Relaxed structures from a DFT study of Sr on La's site in La2O3 (P-3m1)

They can include metastable forms and reference structures, such as a clean host or a free molecule. Learned potentials proposed many of the starting structures, and made any amorphous part.

A periodic cell (La23O36Sr, charge -1), relaxed in r2SCAN:
60
Lattice="7.8705 0 -6.1266 -3.9353 6.8161 -6.1266 3.9353 6.8161 6.1266" pbc="T T T"
O 1.973 5.663 -8.299
O 5.915 5.691 -8.274
O 3.935 9.092 -8.179
La 1.967 7.934 -7.656
La 5.924 7.966 -7.656
La 3.956 4.531 -7.618
O 5.795 3.436 -6.184
O -0.003 6.783 -6.135
O 3.906 6.768 -6.093
O 5.961 10.225 -6.091
La 3.929 9.087 -4.659
La 3.947 2.248 -4.604
Sr 7.873 2.278 -4.621
La -1.96 5.701 -4.607
La 1.966 5.684 -4.623
La 5.88 5.666 -4.619
La -0.006 9.113 -4.617
La 7.865 9.09 -4.625
La 5.927 12.482 -4.616
O 5.865 1.091 -3.954
O 5.894 7.944 -3.981
O 1.962 7.962 -3.98
O 3.947 11.358 -3.988
O 0.002 4.536 -3.925
O 3.914 4.526 -3.945
O 7.856 4.607 -3.943
O -1.911 7.939 -3.938
O 7.895 11.355 -3.938
O 3.938 2.258 -2.155
O 1.955 5.701 -2.183
O 5.876 5.682 -2.171
O 0.015 9.11 -2.17
O 3.933 9.088 -2.221
O 7.853 9.074 -2.185
O 1.997 12.495 -2.197
O -0.006 2.272 -2.125
O 9.827 5.695 -2.143
La 1.963 1.124 -1.477
La 0.009 4.546 -1.479
La 3.904 4.533 -1.496
La 7.85 4.558 -1.528
La 5.887 7.949 -1.512
La 1.972 7.964 -1.514
La 9.82 7.973 -1.478
La 3.944 11.347 -1.517
La 0.013 11.395 -1.489
O 2.037 3.48 -0.059
O 0.063 13.525 -0.054
O 5.87 3.453 0.031
O 0.033 6.842 -0.004
O 7.828 6.843 -0.014
O 3.927 6.867 -0.007
O 2.009 10.21 -0.012
O 5.86 10.201 -0.012
La 1.945 5.69 1.525
La 5.906 5.683 1.501
La 3.936 9.089 1.524
O 3.926 4.574 2.181
O 1.969 7.963 2.204
O 5.894 7.956 2.198

A periodic cell (La23O36Sr, charge +1), relaxed in r2SCAN:
60
Lattice="7.8705 0 -6.1266 -3.9353 6.8161 -6.1266 3.9353 6.8161 6.1266" pbc="T T T"
O 1.898 5.807 -8.438
O 5.865 5.658 -8.251
O 3.833 9.05 -8.322
La 3.866 4.589 -7.668
La 5.855 7.935 -7.636
La 1.981 7.943 -7.385
O -3.805 6.764 -6.155
O 5.699 3.471 -6.092
O 0.044 6.834 -6.113
O 3.852 6.791 -6.105
O 7.828 6.843 -6.131
O 1.899 10.159 -6.113
O 2.009 3.477 -6.038
O 5.796 10.207 -6.023
O 6.841 0.605 -5.472
La 3.849 2.366 -4.74
La 5.772 12.268 -4.678
Sr 8.093 2.426 -4.649
La 5.874 5.65 -4.604
La 7.806 9.061 -4.618
La -1.959 5.673 -4.547
La 1.956 5.673 -4.513
La -0.006 9.099 -4.528
La 3.894 9.064 -4.535
O 7.896 4.671 -3.953
O 7.834 11.346 -3.991
O -0.015 4.563 -3.863
O 3.902 4.559 -3.883
O -1.888 7.903 -3.879
O 1.95 7.943 -3.867
O 5.852 7.923 -3.935
O 3.807 11.323 -3.906
O 4.122 2.169 -2.365
O 7.785 9.106 -2.173
O -0.011 2.296 -2.084
O 1.957 5.673 -2.066
O 5.901 5.664 -2.122
O 9.826 5.703 -2.067
O -0.024 9.109 -2.063
O 3.935 9.114 -2.096
O 1.932 12.577 -2.111
La 2.054 1.228 -1.553
La 7.835 4.5 -1.559
La 3.95 4.487 -1.487
La 5.854 7.922 -1.502
La 9.768 8.025 -1.525
La 0.013 11.356 -1.508
La 3.884 11.414 -1.48
La -0.019 4.576 -1.446
La 1.954 7.952 -1.433
O 2.145 3.345 -0.044
O 2.018 10.296 0.008
O 3.948 6.827 0.055
O 7.804 6.883 0.142
La 5.859 5.751 1.533
La 3.903 9.137 1.545
La 1.992 5.736 1.552
O 1.94 7.99 2.147
O 3.92 4.566 2.238
O 5.867 8.032 2.181

A periodic cell (La23O36Sr, charge +3), relaxed in r2SCAN:
60
Lattice="7.8705 0 -6.1266 -3.9353 6.8161 -6.1266 3.9353 6.8161 6.1266" pbc="T T T"
O 1.988 5.696 -8.272
O 5.909 5.752 -8.345
La 5.794 8.032 -7.783
La 1.917 7.998 -7.671
La 3.975 4.56 -7.632
O 3.98 7.057 -6.278
O 0.111 6.923 -6.228
O 5.813 10.132 -6.189
O 2.009 10.171 -6.166
O 7.811 13.449 -6.162
O 1.985 3.412 -6.141
O 5.878 3.584 -6.133
O 7.901 6.468 -5.88
Sr 7.85 2.124 -5.024
La 3.955 2.311 -4.629
La -1.989 5.657 -4.644
La 1.949 5.701 -4.627
La 5.949 5.655 -4.572
La 0.001 9.068 -4.61
La 3.953 9.069 -4.591
La 7.876 9.055 -4.615
La 5.957 12.536 -4.542
O 5.88 1.131 -3.95
O 0.002 4.555 -4.005
O 3.937 4.626 -3.988
O -1.97 7.933 -4.04
O 3.941 11.39 -4.004
O 5.918 7.925 -3.932
O 1.975 7.957 -3.931
O 7.883 11.322 -3.942
O 7.829 3.97 -3.454
O 7.867 2.76 -2.621
O 3.923 2.319 -2.213
O 1.96 5.709 -2.203
O 9.774 5.653 -2.18
O 7.882 9.101 -2.187
O 0.001 2.257 -2.104
O 5.953 5.708 -2.133
O -0.026 8.983 -2.098
O 3.944 9.091 -2.13
O 1.974 12.5 -2.133
La 9.815 7.914 -1.56
La 2.01 1.147 -1.537
La -0.009 4.568 -1.523
La 3.935 4.575 -1.522
La 2.006 7.964 -1.503
La 5.93 7.991 -1.491
La -0.027 11.331 -1.47
La 3.958 11.361 -1.51
La 7.849 4.706 -1.131
O 2.035 3.539 -0.028
O 7.877 6.892 -0.03
O 1.946 10.195 0.017
O 3.855 6.715 0.105
La 2.009 5.624 1.512
La 3.927 9.096 1.518
La 5.856 5.691 1.595
O 3.957 4.492 2.249
O 1.973 7.934 2.175
O 5.906 7.963 2.177

A periodic cell (La23O36Sr, atomic moments summing to 0.9 μB), relaxed in r2SCAN:
60
Lattice="7.8705 0 -6.1266 -3.9353 6.8161 -6.1266 3.9353 6.8161 6.1266" pbc="T T T"
O 1.984 5.77 -8.4
O 5.912 5.72 -8.292
O 3.812 9.006 -8.335
La 5.875 7.973 -7.672
La 3.963 4.576 -7.632
La 1.949 7.939 -7.493
O 5.814 3.63 -6.168
O 1.972 3.49 -6.114
O 0.041 6.801 -6.137
O 3.888 6.826 -6.104
O 7.874 6.847 -6.07
O 1.946 10.189 -6.114
O 5.861 10.187 -6.099
O 5.68 1.008 -4.827
Sr 7.881 2.25 -4.708
La 5.948 12.335 -4.669
La 3.837 2.405 -4.644
La -1.955 5.701 -4.608
La 1.95 5.698 -4.552
La 5.921 5.672 -4.594
La 7.882 9.035 -4.578
La -0.026 9.111 -4.566
La 3.925 9.074 -4.596
O 3.939 11.344 -3.976
O 0.008 4.533 -3.896
O 3.929 4.606 -3.881
O 7.891 4.578 -3.948
O -1.911 7.943 -3.94
O 1.955 7.965 -3.926
O 5.892 7.952 -3.91
O 7.909 11.303 -3.943
O 4.023 2.24 -2.252
O 3.939 9.113 -2.157
O 2.029 12.503 -2.214
O -0.015 2.266 -2.072
O 1.958 5.704 -2.115
O 5.941 5.693 -2.079
O 9.831 5.677 -2.072
O -0.005 9.107 -2.126
O 7.869 9.067 -2.085
La 7.867 4.452 -1.573
La 1.983 1.135 -1.503
La 3.929 4.535 -1.465
La -0.014 4.561 -1.459
La 1.961 7.972 -1.471
La 5.866 7.977 -1.5
La 0.056 11.396 -1.487
La 3.97 11.388 -1.521
La 9.843 7.954 -1.385
O 2.089 3.411 -0.053
O 0.202 13.481 -0.071
O 3.928 6.838 0.021
O 7.786 6.767 -0.006
O 2.014 10.211 0.013
La 5.897 5.686 1.522
La 1.964 5.69 1.559
La 3.889 9.099 1.558
O 3.94 4.576 2.204
O 1.968 7.946 2.232
O 5.876 7.982 2.162

A periodic cell (La23O36Sr, charge +2, atomic moments summing to 0.9 μB), relaxed in r2SCAN:
60
Lattice="7.8705 0 -6.1266 -3.9353 6.8161 -6.1266 3.9353 6.8161 6.1266" pbc="T T T"
O 1.986 5.692 -8.279
O 5.898 5.749 -8.331
La 5.782 8.033 -7.794
La 1.921 8.005 -7.673
La 3.972 4.558 -7.627
O 3.919 7.172 -6.367
O 0.104 6.913 -6.221
O 5.827 10.147 -6.177
O 7.827 13.454 -6.152
O 1.977 3.415 -6.137
O 5.867 3.548 -6.146
O 1.991 10.176 -6.149
O 7.912 6.418 -5.856
Sr 7.849 2.121 -5.013
La 3.948 2.317 -4.638
La -1.989 5.654 -4.636
La 1.931 5.693 -4.627
La 0.01 9.07 -4.606
La 3.953 9.061 -4.602
La 7.871 9.055 -4.615
La 5.999 5.609 -4.52
La 5.955 12.525 -4.544
O 5.874 1.126 -3.958
O -0.002 4.547 -3.999
O 3.942 4.646 -4.015
O -1.968 7.933 -4.046
O 3.938 11.385 -4.016
O 1.978 7.95 -3.926
O 5.919 7.896 -3.947
O 7.885 11.318 -3.94
O 7.859 4.002 -3.486
O 7.86 2.784 -2.614
O 3.907 2.332 -2.227
O 1.953 5.704 -2.205
O 9.787 5.667 -2.156
O 7.87 9.105 -2.193
O 0.008 2.258 -2.099
O 5.953 5.697 -2.112
O -0.023 8.979 -2.088
O 3.946 9.089 -2.137
O 1.981 12.497 -2.135
La 9.813 7.939 -1.55
La 2.012 1.143 -1.546
La -0.02 4.571 -1.519
La 3.927 4.574 -1.519
La 2.009 7.962 -1.501
La 5.929 7.987 -1.495
La -0.014 11.327 -1.458
La 3.964 11.36 -1.514
La 7.857 4.707 -1.128
O 2.056 3.537 -0.024
O 7.878 6.904 -0.038
O 1.956 10.185 0.012
O 3.852 6.725 0.1
La 2.019 5.626 1.527
La 3.923 9.087 1.519
La 5.855 5.685 1.59
O 1.966 7.937 2.181
O 5.903 7.957 2.169
O 3.964 4.491 2.262

A periodic cell (La47O72Sr, charge -1), relaxed in r2SCAN:
120
Lattice="-11.8058 -6.8161 0 0 -13.6322 0 -7.8705 0 12.2532" pbc="T T T"
O -3.941 -6.801 0
O -5.883 -3.409 0
O -1.977 -3.423 0.001
Sr -11.803 -18.177 1.515
La -9.842 -14.782 1.518
La -5.901 -14.768 1.508
La -11.806 -11.363 1.51
La -7.871 -11.361 1.51
La -3.921 -11.357 1.516
La -5.905 -7.951 1.51
La -1.962 -7.961 1.521
La -9.848 -7.94 1.516
La -7.879 -4.543 1.52
La -3.934 -4.545 1.515
La -1.962 -1.129 1.519
O -7.861 -15.901 2.181
O -11.806 -15.837 2.188
O -9.838 -12.498 2.171
O -5.901 -12.496 2.17
O -2.024 -12.531 2.186
O -11.808 -9.097 2.181
O -7.871 -9.089 2.171
O -3.942 -9.082 2.181
O -9.777 -5.712 2.189
O -5.903 -5.68 2.177
O -1.966 -5.681 2.177
O -3.934 -2.272 2.175
O -13.787 -14.763 3.979
O -9.823 -14.766 3.975
O -5.894 -14.762 3.96
O -11.803 -11.37 3.961
O -7.87 -11.361 3.954
O -3.945 -11.349 3.974
O -13.769 -7.964 3.976
O -9.843 -7.967 3.976
O -5.912 -7.947 3.962
O -7.859 -4.534 3.979
O -3.934 -4.543 3.965
O -11.805 -18.175 4.07
La -13.773 -19.31 4.6
La -11.804 -15.904 4.601
La -7.862 -15.899 4.624
La -13.774 -12.495 4.625
La -9.832 -12.496 4.621
La -5.905 -12.492 4.62
La -11.805 -9.098 4.623
La -7.873 -9.094 4.62
La -3.943 -9.083 4.624
La -9.839 -5.681 4.601
La -5.901 -5.678 4.626
La -3.933 -2.271 4.621
O -11.802 -13.616 6.138
O -7.863 -13.622 6.13
O -13.77 -10.233 6.129
O -9.832 -10.238 6.132
O -5.916 -10.223 6.13
O -7.859 -6.829 6.138
O -3.946 -6.814 6.132
O -5.893 -3.398 6.131
O -3.95 -0.003 6.138
O -13.81 -17.018 6.153
O -11.808 -6.86 6.152
O -9.801 -3.386 6.153
La -15.738 -18.178 7.64
La -13.781 -14.778 7.639
La -9.84 -14.769 7.641
La -15.742 -11.36 7.635
La -11.807 -11.378 7.65
La -7.87 -11.363 7.645
La -13.76 -7.952 7.639
La -9.839 -7.95 7.64
La -5.919 -7.947 7.647
La -11.806 -4.543 7.61
La -7.875 -4.532 7.637
La -5.889 -1.126 7.648
O -15.758 -15.903 8.3
O -11.809 -15.909 8.284
O -13.783 -12.504 8.295
O -9.83 -12.496 8.312
O -5.907 -12.488 8.312
O -15.731 -9.091 8.294
O -11.797 -9.103 8.299
O -7.875 -9.098 8.312
O -13.766 -5.68 8.284
O -9.84 -5.673 8.281
O -5.906 -5.671 8.293
O -7.862 -2.257 8.299
O -15.731 -18.185 10.078
O -17.723 -14.754 10.081
O -13.777 -14.776 10.078
O -9.85 -14.77 10.08
O -15.742 -11.359 10.08
O -11.812 -11.379 10.083
O -7.871 -11.361 10.11
O -13.764 -7.951 10.079
O -17.689 -7.948 10.079
O -9.833 -7.938 10.077
O -11.805 -4.543 10.065
O -7.876 -4.538 10.076
La -11.812 -15.906 10.736
La -17.719 -12.488 10.743
La -13.777 -12.509 10.744
La -15.729 -9.083 10.744
La -13.767 -5.683 10.736
La -9.837 -5.673 10.736
La -17.708 -19.309 10.766
La -15.763 -15.913 10.755
La -9.837 -12.497 10.765
La -11.785 -9.101 10.755
La -7.874 -9.089 10.765
La -7.866 -2.249 10.754
O -17.632 -16.991 12.199
O -15.732 -13.621 12.249
O -11.817 -13.641 12.243
O -17.706 -10.239 12.249
O -13.788 -10.22 12.248
O -9.919 -10.184 12.197
O -15.729 -6.82 12.243
O -7.872 -6.801 12.243
O -7.857 -0.092 12.2

A periodic cell (La47O72Sr, charge +1), relaxed in r2SCAN:
120
Lattice="-11.8058 -6.8161 0 0 -13.6322 0 -7.8705 0 12.2532" pbc="T T T"
O -2.098 -10.175 0.025
O -3.948 -13.603 0.1
O -5.835 -10.268 0.07
O -1.95 -3.422 0.054
O -0.996 -13.038 0.647
La -4.01 -11.303 1.383
La -2.016 -1.393 1.443
Sr -11.601 -17.972 1.469
La -9.79 -14.731 1.53
La -5.884 -14.744 1.506
La -11.78 -11.402 1.525
La -7.861 -11.363 1.516
La -5.899 -7.953 1.512
La -1.962 -7.973 1.515
La -3.939 -4.608 1.515
La -7.837 -4.531 1.519
La -9.798 -7.958 1.553
O -7.838 -15.892 2.182
O -11.767 -15.736 2.203
O -9.811 -12.483 2.204
O -5.9 -12.468 2.17
O -11.783 -9.125 2.169
O -7.858 -9.093 2.174
O -3.957 -9.09 2.174
O -9.743 -5.708 2.167
O -5.896 -5.698 2.183
O -1.955 -5.697 2.181
O -3.978 -2.341 2.178
O -3.724 -11.472 3.759
O -13.783 -7.822 3.815
O -11.893 -18.206 3.934
O -13.785 -14.787 3.977
O -9.791 -14.756 4.005
O -5.872 -14.74 3.953
O -11.801 -11.362 3.988
O -7.834 -11.36 3.978
O -9.829 -7.964 3.965
O -5.889 -7.97 3.967
O -3.921 -4.556 3.977
O -7.852 -4.53 3.987
La -11.787 -15.904 4.594
La -7.83 -15.891 4.622
La -13.77 -12.518 4.616
La -9.812 -12.481 4.641
La -5.826 -12.475 4.585
La -11.823 -9.068 4.596
La -7.855 -9.091 4.626
La -3.914 -9.144 4.587
La -9.853 -5.665 4.565
La -5.889 -5.699 4.623
La -3.92 -2.262 4.609
La -13.724 -19.316 4.866
O -15.713 -20.426 6.122
O -13.804 -17.067 6.135
O -15.736 -13.652 6.131
O -11.806 -13.646 6.135
O -5.77 -10.291 6.055
O -9.821 -10.217 6.125
O -13.778 -10.119 6.099
O -11.812 -6.846 6.098
O -7.853 -6.824 6.125
O -9.867 -3.432 6.13
O -5.859 -3.367 6.121
O -7.815 -13.62 6.164
La -9.843 -14.77 7.621
La -13.773 -14.749 7.608
La -11.796 -11.351 7.604
La -7.849 -11.386 7.634
La -15.753 -11.326 7.619
La -9.802 -7.973 7.601
La -5.86 -7.931 7.619
La -7.867 -4.569 7.582
La -5.913 -1.112 7.629
La -15.713 -18.151 7.661
La -13.766 -7.982 7.681
La -11.754 -4.535 7.659
O -13.781 -12.468 8.249
O -9.831 -12.495 8.247
O -15.722 -15.889 8.31
O -11.806 -15.902 8.294
O -5.873 -12.477 8.326
O -15.765 -9.059 8.324
O -11.778 -9.088 8.289
O -7.818 -9.111 8.261
O -13.731 -5.692 8.275
O -9.821 -5.705 8.28
O -5.886 -5.665 8.267
O -7.871 -2.288 8.267
O -7.871 -4.562 10.033
O -15.692 -18.165 10.079
O -9.839 -14.775 10.112
O -17.691 -14.75 10.057
O -13.75 -14.737 10.071
O -11.822 -11.362 10.057
O -7.857 -11.356 10.117
O -15.733 -11.331 10.072
O -13.768 -7.973 10.106
O -9.793 -7.967 10.058
O -17.747 -7.924 10.123
O -11.764 -4.54 10.083
La -17.638 -19.259 10.731
La -11.833 -15.915 10.716
La -17.7 -12.488 10.731
La -13.799 -12.484 10.702
La -9.866 -12.466 10.709
La -11.766 -9.078 10.725
La -7.823 -9.069 10.717
La -13.74 -5.686 10.743
La -9.806 -5.715 10.733
La -7.866 -2.34 10.674
La -15.725 -15.886 10.753
La -15.772 -9.06 10.752
O -17.608 -16.982 12.206
O -15.726 -13.606 12.245
O -17.701 -10.249 12.225
O -19.565 -6.92 12.176
O -15.71 -6.823 12.225
O -11.793 -6.809 12.237
O -7.843 -6.77 12.209
O -13.745 -3.415 12.22

A periodic cell (La47O72Sr, atomic moments summing to 0.9 μB), relaxed in r2SCAN:
120
Lattice="-11.8058 -6.8161 0 0 -13.6322 0 -7.8705 0 12.2532" pbc="T T T"
O -5.915 -10.24 0.017
O -1.977 -3.426 0.022
O -2.179 -12.63 1.249
Sr -11.804 -18.181 1.421
La -9.854 -14.799 1.512
La -5.934 -14.789 1.526
La -11.797 -11.408 1.513
La -7.9 -11.372 1.508
La -4.053 -11.258 1.457
La -9.844 -7.954 1.509
La -1.957 -7.966 1.507
La -5.932 -7.935 1.511
La -3.952 -4.578 1.509
La -7.903 -4.546 1.513
La -1.929 -1.304 1.46
O -11.802 -15.87 2.172
O -7.871 -15.908 2.192
O -9.84 -12.522 2.181
O -5.919 -12.505 2.159
O -11.782 -9.148 2.194
O -7.867 -9.101 2.179
O -3.964 -9.048 2.188
O -9.801 -5.711 2.175
O -5.925 -5.681 2.181
O -1.972 -5.68 2.182
O -3.947 -2.296 2.16
O -11.941 -18.261 3.92
O -3.854 -11.397 3.861
O -13.763 -7.876 3.866
O -13.776 -14.782 3.984
O -9.843 -14.791 3.975
O -5.901 -14.769 3.958
O -11.805 -11.386 3.971
O -7.864 -11.372 3.958
O -9.851 -7.968 3.991
O -5.915 -7.953 3.971
O -7.891 -4.543 3.981
O -3.942 -4.548 3.966
La -11.819 -15.961 4.571
La -7.876 -15.908 4.634
La -13.775 -12.511 4.62
La -9.832 -12.516 4.629
La -5.885 -12.49 4.599
La -11.815 -9.107 4.621
La -7.877 -9.097 4.619
La -3.936 -9.095 4.616
La -9.892 -5.68 4.566
La -5.922 -5.683 4.621
La -3.924 -2.267 4.596
La -13.795 -19.331 4.775
O -13.801 -17.073 6.138
O -9.895 -17.067 6.095
O -15.732 -13.652 6.127
O -7.867 -13.621 6.121
O -3.926 -13.621 6.102
O -9.839 -10.254 6.129
O -5.845 -10.261 6.091
O -13.773 -10.182 6.08
O -11.853 -6.831 6.133
O -7.867 -6.832 6.139
O -5.891 -3.403 6.114
O -11.801 -13.632 6.168
La -13.765 -14.763 7.626
La -9.858 -14.758 7.642
La -15.756 -11.357 7.6
La -11.776 -11.384 7.648
La -7.876 -11.385 7.649
La -9.816 -7.952 7.601
La -5.897 -7.95 7.633
La -11.798 -4.551 7.631
La -7.88 -4.554 7.612
La -5.894 -1.142 7.609
La -15.752 -18.166 7.673
La -13.752 -7.98 7.658
O -15.728 -15.892 8.308
O -11.811 -15.916 8.305
O -13.781 -12.483 8.28
O -9.825 -12.505 8.316
O -5.912 -12.501 8.304
O -15.726 -9.101 8.267
O -11.78 -9.113 8.286
O -7.855 -9.117 8.28
O -13.775 -5.693 8.277
O -9.839 -5.675 8.268
O -5.905 -5.678 8.268
O -7.885 -2.268 8.255
O -17.669 -7.978 10.012
O -9.812 -7.916 10.011
O -15.732 -18.184 10.083
O -17.711 -14.757 10.066
O -9.854 -14.766 10.124
O -13.743 -14.748 10.109
O -15.75 -11.358 10.05
O -11.796 -11.387 10.124
O -7.879 -11.374 10.145
O -13.769 -7.962 10.078
O -11.802 -4.558 10.065
O -7.872 -4.553 10.055
La -11.814 -15.955 10.721
La -17.718 -12.495 10.731
La -13.818 -12.474 10.707
La -15.736 -9.09 10.726
La -11.751 -9.07 10.729
La -7.88 -9.079 10.745
La -13.775 -5.692 10.739
La -9.825 -5.686 10.726
La -7.83 -2.258 10.715
La -17.703 -19.346 10.758
La -15.752 -15.909 10.754
La -9.822 -12.5 10.83
O -17.626 -17.001 12.214
O -11.872 -13.679 12.237
O -15.738 -13.627 12.24
O -17.692 -10.258 12.231
O -9.906 -9.983 12.159
O -19.49 -7.008 12.156
O -15.729 -6.84 12.235
O -11.816 -6.793 12.237
O -7.877 -6.799 12.236
O -13.765 -3.417 12.242

A periodic cell (La23O36Sr, charge +1), relaxed in HSE06:
60
Lattice="7.8705 0 -6.1266 -3.9353 6.8161 -6.1266 3.9353 6.8161 6.1266" pbc="T T T"
O 1.908 5.796 -8.432
O 5.867 5.661 -8.257
O 3.846 9.048 -8.307
La 3.87 4.584 -7.673
La 5.862 7.937 -7.638
La 1.981 7.944 -7.393
O 5.683 3.477 -6.087
O 0.05 6.836 -6.121
O 3.842 6.8 -6.112
O 7.833 6.846 -6.124
O 1.897 10.151 -6.122
O 2.014 3.484 -6.035
O 5.791 10.215 -6.014
O 6.874 0.575 -5.481
La 3.82 2.38 -4.742
La 5.775 12.254 -4.669
Sr 8.098 2.424 -4.647
La 5.875 5.645 -4.599
La 7.809 9.055 -4.596
La -1.964 5.676 -4.543
La 1.951 5.678 -4.513
La -0.003 9.104 -4.536
La 3.893 9.063 -4.531
O 7.838 11.333 -3.983
O -0.022 4.567 -3.87
O 3.893 4.567 -3.883
O 7.898 4.672 -3.945
O -1.878 7.904 -3.879
O 1.949 7.946 -3.875
O 5.851 7.92 -3.93
O 3.808 11.319 -3.901
O 4.115 2.173 -2.375
O 7.787 9.096 -2.159
O -0.018 2.306 -2.083
O 1.952 5.68 -2.078
O 5.897 5.663 -2.124
O 9.826 5.699 -2.064
O -0.025 9.116 -2.076
O 3.931 9.106 -2.102
O 1.941 12.578 -2.12
La 2.059 1.23 -1.566
La 7.833 4.493 -1.565
La 3.943 4.488 -1.489
La -0.018 4.583 -1.462
La 5.847 7.919 -1.507
La 9.768 8.019 -1.503
La 0.018 11.356 -1.518
La 3.889 11.412 -1.485
La 1.948 7.957 -1.449
O 2.157 3.342 -0.053
O 2.023 10.293 0.005
O 0.137 13.575 -0.046
O 3.941 6.827 0.058
O 7.805 6.885 0.161
La 5.867 5.759 1.537
La 1.991 5.741 1.571
La 3.89 9.136 1.558
O 3.925 4.571 2.236
O 1.938 7.99 2.164
O 5.851 8.038 2.184

A periodic cell (La23O36Sr, net moment 1 μB), relaxed in HSE06:
60
Lattice="7.8705 0 -6.1266 -3.9353 6.8161 -6.1266 3.9353 6.8161 6.1266" pbc="T T T"
O 1.976 5.782 -8.399
O 5.903 5.735 -8.312
O 3.803 8.997 -8.339
La 5.864 7.979 -7.682
La 3.969 4.572 -7.639
La 1.95 7.931 -7.431
O 5.804 3.707 -6.187
O 1.98 3.474 -6.1
O 0.048 6.794 -6.137
O 3.872 6.838 -6.096
O 7.871 6.84 -6.066
O 1.952 10.173 -6.096
O 5.824 10.196 -6.097
O 5.664 0.998 -4.954
Sr 7.884 2.247 -4.702
La 5.93 12.331 -4.656
La 3.826 2.398 -4.632
La -1.957 5.704 -4.605
La 5.925 5.67 -4.59
La 7.88 9.031 -4.574
La 3.923 9.076 -4.582
La 1.955 5.691 -4.527
La -0.026 9.121 -4.546
O 7.893 4.563 -3.95
O 3.933 11.347 -3.962
O 7.904 11.3 -3.953
O 0.005 4.533 -3.893
O 3.934 4.599 -3.874
O -1.919 7.955 -3.943
O 1.948 7.961 -3.917
O 5.894 7.953 -3.908
O 4.04 2.223 -2.257
O 3.941 9.11 -2.155
O 2.033 12.5 -2.218
O -0.016 2.272 -2.062
O 1.955 5.7 -2.111
O 5.948 5.688 -2.07
O 9.83 5.679 -2.09
O -0.012 9.109 -2.117
O 7.872 9.063 -2.101
La 7.866 4.438 -1.583
La 1.992 1.138 -1.5
La 3.926 4.523 -1.467
La -0.033 4.571 -1.466
La 1.96 7.974 -1.472
La 5.859 7.968 -1.512
La 0.061 11.406 -1.485
La 3.972 11.391 -1.52
La 9.84 7.944 -1.414
O 2.132 3.408 -0.059
O 0.239 13.465 -0.088
O 3.934 6.842 0.023
O 7.823 6.795 0.015
O 2.024 10.205 0.006
La 5.89 5.686 1.538
La 1.961 5.69 1.556
La 3.89 9.101 1.562
O 3.943 4.585 2.212
O 1.969 7.943 2.218
O 5.874 7.98 2.179

A periodic cell (La23O36Sr, charge -1), relaxed in HSE06:
60
Lattice="7.8705 0 -6.1266 -3.9353 6.8161 -6.1266 3.9353 6.8161 6.1266" pbc="T T T"
O 1.974 5.659 -8.299
O 5.915 5.691 -8.273
O 3.934 9.092 -8.17
La 1.971 7.932 -7.668
La 5.922 7.971 -7.666
La 3.958 4.529 -7.627
O 5.796 3.436 -6.186
O -0.004 6.783 -6.135
O 3.907 6.765 -6.093
O 5.963 10.229 -6.092
La 3.941 2.25 -4.595
Sr 7.874 2.274 -4.607
La -1.955 5.701 -4.593
La 1.965 5.687 -4.613
La 5.879 5.665 -4.606
La -0.003 9.116 -4.607
La 3.933 9.088 -4.646
La 7.862 9.087 -4.615
La 5.928 12.483 -4.606
O 5.855 1.09 -3.952
O 5.894 7.943 -3.979
O 1.964 7.963 -3.979
O 3.948 11.359 -3.985
O 0.005 4.536 -3.927
O 3.913 4.524 -3.943
O 7.855 4.612 -3.944
O -1.901 7.936 -3.94
O 7.897 11.354 -3.939
O 3.938 2.258 -2.155
O 1.96 5.704 -2.184
O 5.874 5.686 -2.169
O 0.018 9.111 -2.17
O 3.933 9.092 -2.217
O 7.852 9.074 -2.185
O 1.991 12.491 -2.194
O -0.003 2.273 -2.126
O 9.824 5.691 -2.146
La 1.962 1.122 -1.492
La 0.013 4.548 -1.493
La 3.905 4.531 -1.503
La 7.847 4.555 -1.54
La 1.974 7.967 -1.522
La 5.886 7.954 -1.521
La 9.822 7.968 -1.496
La 3.941 11.35 -1.524
La 0.007 11.393 -1.502
O 2.043 3.48 -0.06
O 0.056 13.521 -0.056
O 5.87 3.453 0.031
O 0.034 6.841 -0.006
O 7.829 6.843 -0.012
O 3.93 6.867 -0.007
O 2.005 10.209 -0.01
O 5.858 10.206 -0.01
La 1.944 5.689 1.533
La 5.907 5.681 1.511
La 3.933 9.09 1.532
O 3.925 4.575 2.182
O 1.969 7.962 2.198
O 5.891 7.955 2.196

A periodic cell (La23O36Sr, net moment 1 μB), relaxed in HSE06:
60
Lattice="7.8705 0 -6.1266 -3.9353 6.8161 -6.1266 3.9353 6.8161 6.1266" pbc="T T T"
O 1.953 5.659 -8.295
O 5.882 5.734 -8.316
O 3.901 9.084 -8.191
La 5.897 8.003 -7.682
La 3.938 4.555 -7.635
La 1.936 7.931 -7.644
O 5.82 3.474 -6.208
O 5.945 10.23 -6.158
O 1.944 3.401 -6.084
O 0 6.773 -6.135
O 3.91 6.771 -6.097
Sr 7.786 2.24 -4.587
La 3.903 2.26 -4.575
La 1.984 5.647 -4.594
La -1.979 5.725 -4.624
La 5.925 5.681 -4.638
La 0.072 9.054 -4.579
La 3.951 9.064 -4.633
La 7.873 9.112 -4.614
La 5.894 12.497 -4.604
O 7.914 4.593 -3.986
O -1.914 7.992 -3.996
O 5.914 7.953 -3.978
O 3.941 11.335 -3.983
O 7.875 11.374 -3.959
O 5.793 1.099 -3.919
O 3.963 4.54 -3.929
O -0.022 4.567 -3.929
O 1.994 7.909 -3.937
O 5.931 5.687 -2.191
O 9.839 5.724 -2.165
O 0.042 9.08 -2.176
O 3.95 9.073 -2.195
O 7.862 9.098 -2.18
O 1.971 12.451 -2.205
O 0.027 2.304 -2.114
O 3.863 2.298 -2.088
O 1.975 5.62 -2.107
La 7.899 4.54 -1.55
La 1.934 1.037 -1.519
La -0.085 4.594 -1.525
La 4.02 4.585 -1.531
La 1.994 7.938 -1.492
La 5.922 7.96 -1.522
La 9.835 7.994 -1.474
La 3.935 11.33 -1.523
La -0.016 11.362 -1.518
O 0.02 13.542 -0.069
O 1.974 3.425 0
O 5.873 3.435 0.027
O 0.023 6.843 -0.002
O 3.956 6.84 -0.013
O 7.841 6.84 -0.007
O 1.999 10.197 -0.005
La 5.904 5.651 1.495
La 3.947 9.12 1.539
La 1.961 5.77 1.559
O 3.892 4.533 2.139
O 5.882 7.923 2.198
O 1.985 7.999 2.209
